Relaxed structures: W2MoSi6

In W2MoSi6, every W atom was replaced by Ti, Nb or Ta. Each began in the structure of W2MoSi6, and the atoms and the lattice relaxed within its symmetry.

W2MoSi6 (C222), relaxed in r2SCAN (VASP):
{"group": "C222", "cell": {"a": 4.582, "b": 7.941, "c": 6.6}, "sites": [["Mo", "2a", 0, 0, 0], ["Si", "4g", 0, 0.3371, 0], ["Si", "8l", 0.2462, 0.4182, 0.3328], ["W", "4k", 0.25, 0.25, 0.6669]]}

Ti2MoSi6 (C222), relaxed in r2SCAN (VASP):
{"group": "C222", "cell": {"a": 4.683, "b": 8.133, "c": 6.487}, "sites": [["Mo", "2a", 0, 0, 0], ["Si", "4g", 0, 0.3343, 0], ["Si", "8l", 0.2361, 0.4205, 0.3327], ["Ti", "4k", 0.25, 0.25, 0.666]]}

Ti2MoSi6 (C222), relaxed in LDA (Quantum ESPRESSO):
{"group": "C222", "cell": {"a": 4.634, "b": 8.04, "c": 6.43}, "sites": [["Mo", "2a", 0, 0, 0], ["Si", "4g", 0, 0.3337, 0], ["Si", "8l", 0.238, 0.4195, 0.3333], ["Ti", "4k", 0.25, 0.25, 0.6663]]}

Nb2MoSi6 (C222), relaxed in PBEsol (VASP):
{"group": "C222", "cell": {"a": 4.699, "b": 8.209, "c": 6.529}, "sites": [["Mo", "2a", 0, 0, 0], ["Nb", "4k", 0.25, 0.25, 0.6658], ["Si", "4g", 0, 0.3387, 0], ["Si", "8l", 0.2416, 0.4212, 0.331]]}

Nb2MoSi6 (C222), relaxed in LDA (Quantum ESPRESSO):
{"group": "C222", "cell": {"a": 4.673, "b": 8.166, "c": 6.491}, "sites": [["Mo", "2a", 0, 0, 0], ["Nb", "4k", 0.25, 0.25, 0.6657], ["Si", "4g", 0, 0.3386, 0], ["Si", "8l", 0.2416, 0.4212, 0.3309]]}

Ta2MoSi6 (C222), relaxed in r2SCAN (VASP):
{"group": "C222", "cell": {"a": 4.706, "b": 8.245, "c": 6.528}, "sites": [["Mo", "2a", 0, 0, 0], ["Si", "4g", 0, 0.3399, 0], ["Si", "8l", 0.2409, 0.4222, 0.331], ["Ta", "4k", 0.25, 0.25, 0.6645]]}

Ta2MoSi6 (C222), relaxed in LDA (Quantum ESPRESSO):
{"group": "C222", "cell": {"a": 4.664, "b": 8.159, "c": 6.484}, "sites": [["Mo", "2a", 0, 0, 0], ["Si", "4g", 0, 0.3389, 0], ["Si", "8l", 0.242, 0.4215, 0.3308], ["Ta", "4k", 0.25, 0.25, 0.6647]]}

Ti2MoSi6 (C222), held on the lattice of W2MoSi6, relaxed in r2SCAN (VASP):
{"group": "C222", "cell": {"a": 4.582, "b": 7.942, "c": 6.599}, "sites": [["Mo", "2a", 0, 0, 0], ["Si", "4g", 0, 0.3344, 0], ["Si", "8l", 0.238, 0.4198, 0.3332], ["Ti", "4k", 0.25, 0.25, 0.666]]}

Ti2MoSi6 (C222), held on the lattice of W2MoSi6, relaxed in PBEsol (VASP):
{"group": "C222", "cell": {"a": 4.576, "b": 7.933, "c": 6.593}, "sites": [["Mo", "2a", 0, 0, 0], ["Si", "4g", 0, 0.334, 0], ["Si", "8l", 0.2392, 0.4192, 0.3335], ["Ti", "4k", 0.25, 0.25, 0.6662]]}

Ti2MoSi6 (C222), held on the lattice of W2MoSi6, relaxed in LDA (Quantum ESPRESSO):
{"group": "C222", "cell": {"a": 4.549, "b": 7.886, "c": 6.552}, "sites": [["Mo", "2a", 0, 0, 0], ["Si", "4g", 0, 0.3339, 0], ["Si", "8l", 0.2392, 0.4191, 0.3337], ["Ti", "4k", 0.25, 0.25, 0.6663]]}
